Relaxed structures: RbAg3Te2

One point defect at a time was put into RbAg3Te2: Rb vacancy; Te-on-Ag antisite; Li interstitial. The perfect cell has 36 atoms. Its lattice was held, and the atoms relaxed.

RbAg3Te2 (P-3m1), relaxed in r2SCAN+D4:
{"group": "P-3m1", "cell": {"a": 5.884, "c": 7.059}, "sites": [["Ag", "3f", 0, 0.5, 0.5], ["Rb", "1a", 0, 0, 0], ["Te", "2d", "1/3", "2/3", 0.207]]}

A neutral Rb vacancy in RbAg3Te2 (P-3m1), 36-atom cell, relaxed in r2SCAN:
{"group": "P-31m", "cell": {"a": 10.246, "c": 14.49}, "sites": [["Ag", "6k", 0, 0.4995, 0.7538], ["Ag", "12l", 0.1664, 0.3333, 0.7514], ["Rb", "1b", 0, 0, 0.5], ["Rb", "2c", "1/3", "2/3", 0], ["Rb", "2d", "1/3", "2/3", 0.5], ["Te", "6k", 0, 0.3302, 0.1063], ["Te", "6k", 0, 0.3347, 0.609]]}

A neutral Rb vacancy in RbAg3Te2 (P-3m1), 36-atom cell, relaxed in PBEsol:
{"group": "P-31m", "cell": {"a": 10.18, "c": 13.773}, "sites": [["Ag", "6k", 0, 0.4999, 0.2442], ["Ag", "12l", 0.1662, 0.3333, 0.7523], ["Rb", "1b", 0, 0, 0.5], ["Rb", "2c", "1/3", "2/3", 0], ["Rb", "2d", "1/3", "2/3", 0.5], ["Te", "6k", 0, 0.3281, 0.0993], ["Te", "6k", 0, 0.336, 0.6048]]}

A neutral Rb vacancy in RbAg3Te2 (P-3m1), 36-atom cell, relaxed in r2SCAN+D4:
{"group": "P-31m", "cell": {"a": 10.191, "c": 14.119}, "sites": [["Ag", "6k", 0, 0.4996, 0.2437], ["Ag", "12l", 0.166, 0.3331, 0.7529], ["Rb", "1b", 0, 0, 0.5], ["Rb", "2c", "1/3", "2/3", 0], ["Rb", "2d", "1/3", "2/3", 0.5], ["Te", "6k", 0, 0.3275, 0.1003], ["Te", "6k", 0, 0.3362, 0.6068]]}

A neutral Te-on-Ag antisite in RbAg3Te2 (P-3m1), 36-atom cell, spin-polarized, relaxed in r2SCAN:
{"group": "C2/m", "cell": {"a": 10.246, "b": 17.746, "c": 14.49, "beta": 90.0}, "sites": [["Ag", "2c", 0, 0, 0.5], ["Ag", "4e", 0.25, 0.25, 0], ["Ag", "4f", 0.25, 0.25, 0.5], ["Ag", "4g", 0, 0.3352, 0], ["Ag", "4h", 0, 0.3327, 0.5], ["Ag", "8j", 0.2468, 0.4159, 0.9983], ["Ag", "8j", 0.2498, 0.0835, 0.4994], ["Rb", "4i", 0.0164, 0.5, 0.263], ["Rb", "8j", 0.0031, 0.1623, 0.2428], ["Te", "2a", 0, 0, 0], ["Te", "4i", 0.1633, 0, 0.6419], ["Te", "4i", 0.207, 0, 0.1544], ["Te", "8j", 0.1657, 0.3326, 0.6429], ["Te", "8j", 0.1659, 0.3326, 0.1428]]}

A neutral Te-on-Ag antisite in RbAg3Te2 (P-3m1), 36-atom cell, spin-polarized, relaxed in PBEsol:
{"group": "C2/m", "cell": {"a": 10.18, "b": 17.632, "c": 13.773, "beta": 90.0}, "sites": [["Ag", "2a", 0, 0, 0], ["Ag", "4e", 0.25, 0.25, 0], ["Ag", "4f", 0.25, 0.25, 0.5], ["Ag", "4g", 0, 0.3325, 0], ["Ag", "4h", 0, 0.3366, 0.5], ["Ag", "8j", 0.2498, 0.4157, 0.4978], ["Ag", "8j", 0.25, 0.4164, 0.0012], ["Rb", "4i", 0.0165, 0.5, 0.7646], ["Rb", "8j", 0.0035, 0.1615, 0.7403], ["Te", "2c", 0, 0, 0.5], ["Te", "4i", 0.1639, 0, 0.1468], ["Te", "4i", 0.2076, 0, 0.6612], ["Te", "8j", 0.1653, 0.3323, 0.1487], ["Te", "8j", 0.1662, 0.3331, 0.6478]]}

A neutral Te-on-Ag antisite in RbAg3Te2 (P-3m1), 36-atom cell, spin-polarized, relaxed in r2SCAN+D4:
{"group": "C2/m", "cell": {"a": 10.191, "b": 17.652, "c": 14.119, "beta": 90.0}, "sites": [["Ag", "2b", 0, 0.5, 0], ["Ag", "4e", 0.25, 0.25, 0], ["Ag", "4f", 0.25, 0.25, 0.5], ["Ag", "4g", 0, 0.1674, 0], ["Ag", "4h", 0, 0.1647, 0.5], ["Ag", "8j", 0.2469, 0.0841, 0.5017], ["Ag", "8j", 0.2498, 0.4164, 0.0008], ["Rb", "4i", 0.0166, 0, 0.236], ["Rb", "8j", 0.0031, 0.3379, 0.2584], ["Te", "2d", 0, 0.5, 0.5], ["Te", "4i", 0.1628, 0.5, 0.8543], ["Te", "4i", 0.207, 0.5, 0.3415], ["Te", "8j", 0.1655, 0.1677, 0.8531], ["Te", "8j", 0.1657, 0.1675, 0.3533]]}

A neutral Li interstitial in RbAg3Te2 (P-3m1), 36-atom cell, relaxed in r2SCAN:
{"group": "P31m", "cell": {"a": 10.246, "c": 14.49}, "sites": [["Ag", "3c", 0, 0.1669, 0.2303], ["Ag", "3c", 0, 0.1673, 0.7462], ["Ag", "6d", 0.1673, 0.4997, 0.7571], ["Ag", "6d", 0.1712, 0.4909, 0.262], ["Li", "1a", 0, 0, 0.4011], ["Rb", "3c", 0, 0.6372, 0.5055], ["Rb", "3c", 0, 0.6542, 0.0019], ["Te", "1a", 0, 0, 0.0876], ["Te", "1a", 0, 0, 0.6032], ["Te", "2b", "1/3", "2/3", 0.1213], ["Te", "2b", "1/3", "2/3", 0.614], ["Te", "3c", 0, 0.2946, 0.3947], ["Te", "3c", 0, 0.3222, 0.8957]]}

A neutral Li interstitial in RbAg3Te2 (P-3m1), 36-atom cell, relaxed in PBEsol:
{"group": "P31m", "cell": {"a": 10.18, "c": 13.773}, "sites": [["Ag", "3c", 0, 0.8322, 0.2517], ["Ag", "3c", 0, 0.8328, 0.7715], ["Ag", "6d", 0.167, 0.6673, 0.2413], ["Ag", "6d", 0.1701, 0.6782, 0.7398], ["Li", "1a", 0, 0, 0.6038], ["Rb", "3c", 0, 0.3454, 0.9985], ["Rb", "3c", 0, 0.3603, 0.4935], ["Te", "1a", 0, 0, 0.3991], ["Te", "1a", 0, 0, 0.9195], ["Te", "2b", "1/3", "2/3", 0.3895], ["Te", "2b", "1/3", "2/3", 0.8858], ["Te", "3c", 0, 0.6773, 0.0968], ["Te", "3c", 0, 0.7028, 0.6014]]}

A neutral Li interstitial in RbAg3Te2 (P-3m1), 36-atom cell, relaxed in r2SCAN+D4:
{"group": "P31m", "cell": {"a": 10.191, "c": 14.119}, "sites": [["Ag", "3c", 0, 0.8321, 0.2517], ["Ag", "3c", 0, 0.8323, 0.7712], ["Ag", "6d", 0.167, 0.6667, 0.2423], ["Ag", "6d", 0.171, 0.679, 0.7388], ["Li", "1a", 0, 0, 0.5996], ["Rb", "3c", 0, 0.3448, 0.998], ["Rb", "3c", 0, 0.3615, 0.495], ["Te", "1a", 0, 0, 0.3976], ["Te", "1a", 0, 0, 0.9171], ["Te", "2b", "1/3", "2/3", 0.3893], ["Te", "2b", "1/3", "2/3", 0.8838], ["Te", "3c", 0, 0.676, 0.0992], ["Te", "3c", 0, 0.7043, 0.6025]]}
